Relaxed structures: Zn2OS

In Zn2OS, a fraction x of the Zn atoms was replaced by Mg. Every composition used one cell of 8 atoms with 4 of these sites, and the atoms and the lattice relaxed.

Zn2OS (I-42d), relaxed in LDA (VASP):
{"group": "I-42d", "cell": {"a": 4.892, "c": 9.774}, "sites": [["O", "4a", 0, 0, 0], ["S", "4b", 0, 0, 0.5], ["Zn", "8d", 0.1952, 0.75, 0.125]]}

Zn2OS (I-42d), relaxed in HISS (our DFT code):
{"group": "I-42d", "cell": {"a": 4.965, "c": 9.842}, "sites": [["O", "4a", 0, 0, 0], ["S", "4b", 0, 0, 0.5], ["Zn", "8d", 0.1938, 0.75, 0.125]]}

MgZn3O2S2 (C2), relaxed in PBEsol (our DFT code):
{"group": "C2", "cell": {"a": 10.968, "b": 4.975, "c": 5.019, "beta": 116.25}, "sites": [["Mg", "2a", 0, 0.2976, 0], ["O", "4c", 0.1264, 0.1259, 0.3793], ["S", "4c", 0.1263, 0.6365, 0.8742], ["Zn", "2b", 0, 0.9267, 0.5], ["Zn", "4c", 0.2481, 0.3754, 0.6931]]}

MgZn3O2S2 (C2), relaxed in r2SCAN (our DFT code):
{"group": "C2", "cell": {"a": 11.032, "b": 4.991, "c": 5.022, "beta": 116.32}, "sites": [["Mg", "2a", 0, 0.2995, 0], ["O", "4c", 0.1258, 0.1261, 0.3774], ["S", "4c", 0.1262, 0.635, 0.874], ["Zn", "2b", 0, 0.9279, 0.5], ["Zn", "4c", 0.2484, 0.3752, 0.6919]]}

MgZn3O2S2 (C2), relaxed in HISS (our DFT code):
{"group": "C2", "cell": {"a": 10.983, "b": 4.991, "c": 5.026, "beta": 116.51}, "sites": [["Mg", "2a", 0, 0.2989, 0], ["O", "4c", 0.1259, 0.126, 0.3781], ["S", "4c", 0.126, 0.6345, 0.8743], ["Zn", "2b", 0, 0.9286, 0.5], ["Zn", "4c", 0.2483, 0.3758, 0.6917]]}

MgZn3O2S2 (C2), relaxed in LDA (CP2K):
{"group": "C2", "cell": {"a": 10.91, "b": 4.937, "c": 4.982, "beta": 116.11}, "sites": [["Mg", "2a", 0, 0.2972, 0], ["O", "4c", 0.1271, 0.1248, 0.3818], ["S", "4c", 0.127, 0.638, 0.874], ["Zn", "2b", 0, 0.9261, 0.5], ["Zn", "4c", 0.2481, 0.3756, 0.6933]]}

Mg3ZnO2S2 (C2), relaxed in HSE06 (our DFT code):
{"group": "C2", "cell": {"a": 10.947, "b": 5.149, "c": 5.136, "beta": 117.06}, "sites": [["Mg", "2b", 0, 0.0491, 0.5], ["Mg", "4c", 0.2489, 0.1242, 0.1781], ["O", "4c", 0.1257, 0.8765, 0.8753], ["S", "4c", 0.1236, 0.3842, 0.371], ["Zn", "2a", 0, 0.681, 0]]}

Mg3ZnO2S2 (C2), relaxed in PBEsol (our DFT code):
{"group": "C2", "cell": {"a": 10.854, "b": 5.153, "c": 5.128, "beta": 116.79}, "sites": [["Mg", "2b", 0, 0.0485, 0.5], ["Mg", "4c", 0.249, 0.1227, 0.1783], ["O", "4c", 0.1252, 0.876, 0.8759], ["S", "4c", 0.1231, 0.3872, 0.3686], ["Zn", "2a", 0, 0.6796, 0]]}

Mg3ZnO2S2 (C2), relaxed in HISS (our DFT code):
{"group": "C2", "cell": {"a": 10.909, "b": 5.131, "c": 5.111, "beta": 116.91}, "sites": [["Mg", "2b", 0, 0.0489, 0.5], ["Mg", "4c", 0.2489, 0.1242, 0.1779], ["O", "4c", 0.1253, 0.8761, 0.876], ["S", "4c", 0.1236, 0.3851, 0.3705], ["Zn", "2a", 0, 0.6804, 0]]}

Mg3ZnO2S2 (C2), relaxed in LDA (CP2K):
{"group": "C2", "cell": {"a": 10.782, "b": 5.14, "c": 5.105, "beta": 116.67}, "sites": [["Mg", "2b", 0, 0.0489, 0.5], ["Mg", "4c", 0.2496, 0.1211, 0.1789], ["O", "4c", 0.1249, 0.8755, 0.876], ["S", "4c", 0.1224, 0.3884, 0.3659], ["Zn", "2a", 0, 0.6813, 0]]}

Mg2OS (I-42d), relaxed in r2SCAN (our DFT code):
{"group": "I-42d", "cell": {"a": 5.201, "c": 9.683}, "sites": [["Mg", "8d", 0.1789, 0.75, 0.125], ["O", "4a", 0, 0, 0], ["S", "4b", 0, 0, 0.5]]}

Mg2OS (I-42d), relaxed in LDA (VASP):
{"group": "I-42d", "cell": {"a": 5.191, "c": 9.394}, "sites": [["Mg", "8d", 0.1779, 0.75, 0.125], ["O", "4a", 0, 0, 0], ["S", "4b", 0, 0, 0.5]]}

Mg2OS (I-42d), relaxed in HISS (our DFT code):
{"group": "I-42d", "cell": {"a": 5.193, "c": 9.621}, "sites": [["Mg", "8d", 0.1785, 0.75, 0.125], ["O", "4a", 0, 0, 0], ["S", "4b", 0, 0, 0.5]]}
